Relaxed structures: BaMgAl3

In BaMgAl3, a fraction x of the Mg atoms was replaced by In. Every composition used one cell of 10 atoms with 2 of these sites, and the atoms and the lattice relaxed.

BaMgAl3 (F222), relaxed in PBEsol (our DFT code):
{"group": "F222", "cell": {"a": 6.455, "b": 6.459, "c": 11.72}, "sites": [["Al", "4d", 0.25, 0.25, 0.75], ["Al", "8g", 0, 0, 0.3865], ["Ba", "4a", 0, 0, 0], ["Mg", "4c", 0.25, 0.25, 0.25]]}

BaMgAl3 (F222), relaxed in BEEF-vdW (VASP):
{"group": "F222", "cell": {"a": 6.522, "b": 6.524, "c": 11.798}, "sites": [["Al", "4d", 0.25, 0.25, 0.75], ["Al", "8g", 0, 0, 0.386], ["Ba", "4a", 0, 0, 0], ["Mg", "4c", 0.25, 0.25, 0.25]]}

BaMgAl3 (F222), relaxed in vdW-DF3-opt2 (Quantum ESPRESSO):
{"group": "F222", "cell": {"a": 6.506, "b": 6.51, "c": 11.778}, "sites": [["Al", "4d", 0.25, 0.25, 0.75], ["Al", "8g", 0, 0, 0.3861], ["Ba", "4a", 0, 0, 0], ["Mg", "4c", 0.25, 0.25, 0.25]]}

BaMgAl3 (F222), relaxed in MS2 (VASP):
{"group": "F222", "cell": {"a": 6.481, "b": 6.483, "c": 11.755}, "sites": [["Al", "4d", 0.25, 0.25, 0.75], ["Al", "8g", 0, 0, 0.3862], ["Ba", "4a", 0, 0, 0], ["Mg", "4c", 0.25, 0.25, 0.25]]}

Ba2MgInAl6 (C222), relaxed in PBEsol (our DFT code):
{"group": "C222", "cell": {"a": 6.477, "b": 11.55, "c": 6.484}, "sites": [["Al", "2b", 0, 0.5, 0], ["Al", "2d", 0, 0, 0.5], ["Al", "8l", 0.2486, 0.1357, 0.2496], ["Ba", "4k", 0.25, 0.25, 0.7481], ["In", "2c", 0, 0.5, 0.5], ["Mg", "2a", 0, 0, 0]]}

Ba2MgInAl6 (C222), relaxed in BEEF-vdW (VASP):
{"group": "C222", "cell": {"a": 6.565, "b": 11.649, "c": 6.568}, "sites": [["Al", "2b", 0, 0.5, 0], ["Al", "2d", 0, 0, 0.5], ["Al", "8l", 0.2473, 0.1356, 0.2483], ["Ba", "4k", 0.25, 0.25, 0.7482], ["In", "2c", 0, 0.5, 0.5], ["Mg", "2a", 0, 0, 0]]}

Ba2MgInAl6 (C222), relaxed in vdW-DF3-opt2 (Quantum ESPRESSO):
{"group": "C222", "cell": {"a": 6.539, "b": 11.615, "c": 6.545}, "sites": [["Al", "2b", 0, 0.5, 0], ["Al", "2d", 0, 0, 0.5], ["Al", "8l", 0.2479, 0.1355, 0.2488], ["Ba", "4k", 0.25, 0.25, 0.7478], ["In", "2c", 0, 0.5, 0.5], ["Mg", "2a", 0, 0, 0]]}

Ba2MgInAl6 (C222), relaxed in MS2 (VASP):
{"group": "C222", "cell": {"a": 6.506, "b": 11.564, "c": 6.519}, "sites": [["Al", "2b", 0, 0.5, 0], ["Al", "2d", 0, 0, 0.5], ["Al", "8l", 0.248, 0.1354, 0.2491], ["Ba", "4k", 0.25, 0.25, 0.7474], ["In", "2c", 0, 0.5, 0.5], ["Mg", "2a", 0, 0, 0]]}

Ba2MgInAl6 (C222), relaxed in HSE06 (our DFT code):
{"group": "C222", "cell": {"a": 6.54, "b": 11.626, "c": 6.548}, "sites": [["Al", "2b", 0, 0.5, 0], ["Al", "2d", 0, 0, 0.5], ["Al", "8l", 0.2484, 0.3646, 0.2505], ["Ba", "4k", 0.25, 0.25, 0.7519], ["In", "2a", 0, 0, 0], ["Mg", "2c", 0, 0.5, 0.5]]}

BaInAl3 (F222), relaxed in r2SCAN (our DFT code):
{"group": "F222", "cell": {"a": 6.622, "b": 6.649, "c": 11.429}, "sites": [["Al", "4d", 0.25, 0.25, 0.75], ["Al", "8g", 0, 0, 0.3836], ["Ba", "4a", 0, 0, 0], ["In", "4c", 0.25, 0.25, 0.25]]}

BaInAl3 (F222), relaxed in PBEsol (our DFT code):
{"group": "F222", "cell": {"a": 6.535, "b": 6.574, "c": 11.341}, "sites": [["Al", "4d", 0.25, 0.25, 0.75], ["Al", "8g", 0, 0, 0.3843], ["Ba", "4a", 0, 0, 0], ["In", "4c", 0.25, 0.25, 0.25]]}

BaInAl3 (F222), relaxed in BEEF-vdW (VASP):
{"group": "F222", "cell": {"a": 6.646, "b": 6.678, "c": 11.457}, "sites": [["Al", "4d", 0.25, 0.25, 0.75], ["Al", "8g", 0, 0, 0.3846], ["Ba", "4a", 0, 0, 0], ["In", "4c", 0.25, 0.25, 0.25]]}

BaInAl3 (F222), relaxed in HSE06 (our DFT code):
{"group": "F222", "cell": {"a": 6.606, "b": 6.632, "c": 11.433}, "sites": [["Al", "4d", 0.25, 0.25, 0.75], ["Al", "8g", 0, 0, 0.3843], ["Ba", "4a", 0, 0, 0], ["In", "4c", 0.25, 0.25, 0.25]]}
